Relaxed structures: Fe4IrCoSi2

In Fe4IrCoSi2, every Fe atom was replaced by Cr, Mo or Ru. Each began in the structure of Fe4IrCoSi2, and the atoms and the lattice relaxed within its symmetry.

Fe4IrCoSi2 (P-4m2), spin-polarized, relaxed in HSE06:
{"group": "P-4m2", "cell": {"a": 3.996, "c": 5.964}, "sites": [["Co", "1b", 0.5, 0.5, 0], ["Fe", "1a", 0, 0, 0], ["Fe", "1c", 0.5, 0.5, 0.5], ["Fe", "2g", 0, 0.5, 0.2252], ["Ir", "1d", 0, 0, 0.5], ["Si", "2g", 0, 0.5, 0.7586]]}

Cr4IrCoSi2 (P-4m2), spin-polarized, relaxed in PBEsol (doubtful):
{"group": "P-4m2", "cell": {"a": 4.022, "c": 5.734}, "sites": [["Co", "1b", 0.5, 0.5, 0], ["Cr", "1a", 0, 0, 0], ["Cr", "1c", 0.5, 0.5, 0.5], ["Cr", "2g", 0, 0.5, 0.2336], ["Ir", "1d", 0, 0, 0.5], ["Si", "2g", 0, 0.5, 0.7622]]}

Mo4IrCoSi2 (P-4m2), spin-polarized, relaxed in HSE06:
{"group": "P-4m2", "cell": {"a": 4.284, "c": 6.058}, "sites": [["Co", "1b", 0.5, 0.5, 0], ["Ir", "1d", 0, 0, 0.5], ["Mo", "1a", 0, 0, 0], ["Mo", "1c", 0.5, 0.5, 0.5], ["Mo", "2g", 0, 0.5, 0.241], ["Si", "2g", 0, 0.5, 0.7572]]}

Ru4IrCoSi2 (P-4m2), spin-polarized, unstable to distortion according to a learned potential, relaxed in HSE06 (doubtful):
{"group": "P-4m2", "cell": {"a": 4.357, "c": 5.598}, "sites": [["Co", "1b", 0.5, 0.5, 0], ["Ir", "1d", 0, 0, 0.5], ["Ru", "1a", 0, 0, 0], ["Ru", "1c", 0.5, 0.5, 0.5], ["Ru", "2g", 0, 0.5, 0.2057], ["Si", "2g", 0, 0.5, 0.7265]]}

Ru4IrCoSi2 (P-4m2), held on the lattice of Fe4IrCoSi2, spin-polarized, relaxed in r2SCAN:
{"group": "P-4m2", "cell": {"a": 4.005, "c": 5.735}, "sites": [["Co", "1b", 0.5, 0.5, 0], ["Ir", "1d", 0, 0, 0.5], ["Ru", "1a", 0, 0, 0], ["Ru", "1c", 0.5, 0.5, 0.5], ["Ru", "2g", 0, 0.5, 0.2267], ["Si", "2g", 0, 0.5, 0.7504]]}

Ru4IrCoSi2 (P-4m2), held on the lattice of Fe4IrCoSi2, spin-polarized, relaxed in PBEsol:
{"group": "P-4m2", "cell": {"a": 3.99, "c": 5.652}, "sites": [["Co", "1b", 0.5, 0.5, 0], ["Ir", "1d", 0, 0, 0.5], ["Ru", "1a", 0, 0, 0], ["Ru", "1c", 0.5, 0.5, 0.5], ["Ru", "2g", 0, 0.5, 0.2174], ["Si", "2g", 0, 0.5, 0.7487]]}

Ru4IrCoSi2 (P-4m2), held on the lattice of Fe4IrCoSi2, spin-polarized, relaxed in HSE06 (doubtful):
{"group": "P-4m2", "cell": {"a": 4.001, "c": 5.92}, "sites": [["Co", "1b", 0.5, 0.5, 0], ["Ir", "1d", 0, 0, 0.5], ["Ru", "1a", 0, 0, 0], ["Ru", "1c", 0.5, 0.5, 0.5], ["Ru", "2g", 0, 0.5, 0.2285], ["Si", "2g", 0, 0.5, 0.7463]]}
